Relaxed structures: Al4TeSe2S

Biaxial strain was applied to a sheet of Al4TeSe2S in its plane. Positive strain is tensile. Only the atoms relaxed in the strained cells.

A sheet of Al4TeSe2S, +1.5% biaxial strain in its plane, relaxed in LDA (VASP):
8
Lattice="3.7995 0 0 0 6.5406 0 0 0 18.167" pbc="T T F"
Te 1.9 3.283 6.557
S 0 0.005 6.953
Al 0 2.096 7.928
Al 1.9 5.559 7.919
Al 0 2.187 10.481
Al 1.9 5.5 10.48
Se 0 0.017 11.631
Se 1.9 3.3 11.577

A sheet of Al4TeSe2S, +3% biaxial strain in its plane, relaxed in LDA (VASP):
8
Lattice="3.8557 0 0 0 6.6372 0 0 0 18.167" pbc="T T F"
Te 1.928 3.334 6.596
S 0 0.005 6.974
Al 0 2.117 7.928
Al 1.928 5.651 7.922
Al 0 2.214 10.477
Al 1.928 5.586 10.481
Se 1.928 3.349 11.541
Se 0 0.017 11.609

A sheet of Al4TeSe2S, +6% biaxial strain in its plane, relaxed in LDA (VASP):
8
Lattice="3.968 0 0 0 6.8305 0 0 0 18.167" pbc="T T F"
Te 1.984 3.431 6.667
S 0 0.005 7.024
Al 0 2.163 7.926
Al 1.984 5.827 7.927
Al 0 2.276 10.47
Al 1.984 5.753 10.483
Se 1.984 3.449 11.472
Se 0 0.017 11.559
